Relaxed structures: Tl3NbS2Se2

The amount of P in strained Tl3NbS2Se2 was varied, by putting it in place of one Se atom in cells of 32 and 16 atoms. In each cell the atoms and the lattice normal to the strained plane relaxed.

Tl3NbS2Se2 (Fmm2), under -2.4% of biaxial strain in the (001) plane (on the ordered crystal's own axes), relaxed in PBEsol (VASP):
{"group": "Fmm2", "cell": {"a": 10.206, "b": 10.97, "c": 7.845}, "sites": [["Nb", "4a", 0, 0, 0.0131], ["S", "8d", 0.1759, 0, 0.8383], ["Se", "8c", 0, 0.1834, 0.1826], ["Tl", "4a", 0, 0, 0.5243], ["Tl", "8b", 0.25, 0.25, 0.4604]]}

P substituting for Se in Tl3NbS2Se2 (Fmm2), under -2.4% of biaxial strain in the (001) plane (on the ordered crystal's own axes), 12.5% P, relaxed in PBEsol (VASP):
32
Lattice="-6.9507 -7.4728 0 -0.6196 7.5452 7.8304 -7.413 -0.0738 -7.69" pbc="T T T"
S -13.155 -6.208 -6.388
S -8.661 -1.376 -6.388
Nb -10.886 -3.813 -3.906
Tl -7.428 -0.06 -3.822
Tl -11.235 -0.062 -3.564
Tl -7.701 3.738 -3.564
Tl -7.11 -3.648 -3.465
Tl -3.826 -0.117 -3.465
S -9.738 -2.436 -2.539
S -5.225 2.416 -2.539
Se -8.464 -6.065 -1.366
Se -8.904 1.313 -1.383
Se -13.531 -1.353 -1.26
P -5.97 -1.416 -1.329
Tl -11.011 -3.696 -0.085
Nb -7.429 -0.059 -0.025
Tl -7.169 -3.647 0.208
Tl -3.831 -0.058 0.208
Tl -11.212 0.073 0.396
Tl -7.834 3.704 0.396
S -8.708 -1.351 1.336
S -6.233 1.31 1.336
Se -4.945 -2.37 2.439
Se -2.562 2.383 2.447
Se -5.523 5.137 2.538
Se -9.994 2.326 2.65
Tl -7.618 0.117 3.783
Nb -4.026 3.745 3.822
S -5.262 2.442 5.192
S -2.816 5.072 5.192
Tl -4.135 3.847 7.609
Nb -7.59 0.091 7.782
